Computed properties of Cd2SnGeAs4 (Ama2)

This crystal was derived from Cd2SnGeAs4 (I-42m) by rearranging the Ge and Cd atoms into a pattern of space group Ama2.

r2SCAN: meta-GGA DFT (VASP), gave the structure
PBEsol: plane-wave DFT (GPAW), relaxed for itself
PET-OMat-S: machine-learned potential, relaxed for itself

Computing times, on virtual CPUs of a shared Intel Xeon server
Method | k-points | One run
r2SCAN (VASP) | 5×5×4 | not given
r2SCAN (GPAW) | 5×5×4 | 20 min on 8 CPUs
PBEsol (GPAW) | 5×5×4 | 2.8 min on 8 CPUs
TM (VASP) | 5×5×4 | not given
HSE06 (VASP) | 3×3×2 | not given
PET-OMat-S | n/a | under 1 s on 1 CPU
One run is the wall time to compute the 16-atom cell from scratch, at fixed geometry with those k-points, plus any analysis of its bands, orbitals and charges, which differs between methods.

The density of states is a broadened average over interpolated bands, and can be 20% or more from the value at the Fermi level itself.

{"space_group": "Ama2 (No. 40)", "abc_angstrom": [8.559, 8.534, 11.935], "angles": [90, 90, 90], "sites": [["Cd", "4b", 0.25, 0.2606, 0.2525], ["As", "8c", 0.0029, 0.2415, 0.8811], ["As", "4b", 0.75, 0.0034, 0.1201], ["As", "4b", 0.25, 0.4961, 0.1191], ["Ge", "4a", 0, 0, 0.9948], ["Cd", "4a", 0, 0, 0.5025], ["Sn", "4b", 0.25, 0.2299, 0.7488]]}

At 0 K, PET-OMat-S finds no imaginary vibration at the zone centre. In r2SCAN another ordering, of space group C2, lies 73 meV/atom lower.

Method | Formation energy (eV/atom) | Volume per atom (Å³) | Bulk modulus (GPa) | Density of states within 0.4 eV of E_F (states/eV per atom)
r2SCAN | −0.102 | 27.24 | n/a | 0.18
PBEsol | −0.010 | 26.73 | n/a | 0.21
PET-OMat-S | −0.048 | 28.38 | 45 | n/a

It has no band gap in r2SCAN, and the states at the Fermi level are mainly As p.